Relaxed structures: PdPtGeSi

Biaxial strain was applied to PdPtGeSi in the (001) plane. Positive strain is tensile. Indices refer to the conventional cell of the ordered crystal (Pm). The atoms and the rest of the lattice relaxed, so that the only stress is the imposed one.

PdPtGeSi (Pm), -2% biaxial strain in the (001) plane, relaxed in PBEsol (GPAW):
{"group": "Pm", "cell": {"a": 5.53, "b": 3.521, "c": 6.212, "beta": 90.37}, "sites": [["Ge", "1b", 0.3238, 0.5, 0.172], ["Ge", "1b", 0.8201, 0.5, 0.8297], ["Pd", "1a", 0.0009, 0, 0.0648], ["Pd", "1b", 0.4944, 0.5, 0.5562], ["Pt", "1a", 0.4989, 0, 0.9346], ["Pt", "1b", 0.9947, 0.5, 0.4437], ["Si", "1a", 0.181, 0, 0.6695], ["Si", "1a", 0.6863, 0, 0.3296]]}

PdPtGeSi (Pm), -1% biaxial strain in the (001) plane, relaxed in PBEsol (GPAW):
{"group": "Pm", "cell": {"a": 5.586, "b": 3.557, "c": 6.144, "beta": 90.39}, "sites": [["Ge", "1b", 0.3224, 0.5, 0.1696], ["Ge", "1b", 0.8186, 0.5, 0.832], ["Pd", "1a", 0.0011, 0, 0.0646], ["Pd", "1b", 0.4951, 0.5, 0.5555], ["Pt", "1a", 0.499, 0, 0.9348], ["Pt", "1b", 0.9954, 0.5, 0.4445], ["Si", "1a", 0.1814, 0, 0.6678], ["Si", "1a", 0.687, 0, 0.3312]]}

PdPtGeSi (Pm), +1% biaxial strain in the (001) plane, relaxed in PBEsol (GPAW):
{"group": "Pm", "cell": {"a": 5.699, "b": 3.629, "c": 6.016, "beta": 90.42}, "sites": [["Ge", "1b", 0.3199, 0.5, 0.1647], ["Ge", "1b", 0.8157, 0.5, 0.8368], ["Pd", "1a", 0.0011, 0, 0.0645], ["Pd", "1b", 0.4971, 0.5, 0.5539], ["Pt", "1a", 0.4986, 0, 0.9349], ["Pt", "1b", 0.9975, 0.5, 0.4463], ["Si", "1a", 0.1819, 0, 0.6645], ["Si", "1a", 0.6882, 0, 0.3343]]}

PdPtGeSi (Pm), +2% biaxial strain in the (001) plane, relaxed in PBEsol (GPAW):
{"group": "Pm", "cell": {"a": 5.756, "b": 3.665, "c": 5.953, "beta": 90.44}, "sites": [["Ge", "1b", 0.3188, 0.5, 0.1621], ["Ge", "1b", 0.8142, 0.5, 0.8394], ["Pd", "1a", 0.001, 0, 0.0649], ["Pd", "1b", 0.4984, 0.5, 0.5528], ["Pt", "1a", 0.4981, 0, 0.9346], ["Pt", "1b", 0.999, 0.5, 0.4476], ["Si", "1a", 0.182, 0, 0.6628], ["Si", "1a", 0.6885, 0, 0.3358]]}

PdPtGeSi (Pm), +2% biaxial strain in the (001) plane, other dimensions held, relaxed in PBEsol (GPAW):
{"group": "Pm", "cell": {"a": 5.756, "b": 3.665, "c": 6.079, "beta": 90.41}, "sites": [["Ge", "1b", 0.3183, 0.5, 0.1644], ["Ge", "1b", 0.8129, 0.5, 0.8371], ["Pd", "1a", 0.9985, 0, 0.0641], ["Pd", "1b", 0.4998, 0.5, 0.5519], ["Pt", "1a", 0.4955, 0, 0.9353], ["Pt", "1b", 0.0005, 0.5, 0.4486], ["Si", "1a", 0.1835, 0, 0.6641], ["Si", "1a", 0.6908, 0, 0.3346]]}
